Computed properties of Sc2AlIn3N6 (P1)

This crystal was built from ScIn2N3 (Cc; itself made from InN by substitution) by replacing 25% of the In by Al in an ordered pattern.

Method
PBE: plane-wave DFT (VASP), gave the structure
MACE-MPA-0: machine-learned potential, relaxed for itself

Computing times, on virtual CPUs of a shared server
Method | k-points | One run
PBE (VASP) | 5×5×4 | 3.1 min on 6 CPUs
MACE-MPA-0 | n/a | under 1 s on 1 CPU
One run is the wall time to compute the 12-atom cell from scratch, at fixed geometry with those k-points, plus any analysis of its bands, orbitals and charges, which differs between methods.

Structure
The crystal is triclinic (P1). Its primitive cell in extended XYZ format, in Å:
12
Lattice="5.2252 -3.006 -0.0188 5.2294 3.0132 -0.0292 -3.5104 -0.012 5.5647" pbc="T T T"
N 7.791 -0.473 0.803
N -1.052 0.474 3.344
N 4.385 -0.468 0.617
N 6.198 0.354 3.319
N 0.865 -0.555 0.688
N 2.684 0.664 3.409
Sc 4.34 -0.495 2.716
Sc 6.121 0.518 -0.016
Al 2.611 2.491 2.759
In -0.941 0.519 5.544
In 9.561 0.466 -0.042
In 0.878 -0.499 2.844

Sc has 4 N at 2.05 to 2.15 Å; Al has 4 N at 1.94 Å; In has 4 N at 2.14 to 2.22 Å.

Properties
Band gap (eV): PBE gives 1.66
Formation energy (eV/atom): PBE gives −0.704, MACE-MPA-0 gives −0.756
Volume per atom (Å³): PBE gives 14.55, MACE-MPA-0 gives 14.55
Bulk modulus (GPa): MACE-MPA-0 gives 123
Harmonic-mean electron mass (m_e): PBE gives 0.303

In PBE the gap is nearly direct; the valence edge is mainly N p; the conduction edge is mainly N s and In s.

Stability
At 0 K, MACE-MPA-0 finds no imaginary vibration at the zone centre. Its PBE energy of mixing from ScIn2N3 and ScAl2N3 in the Cc structure is +22 meV/atom.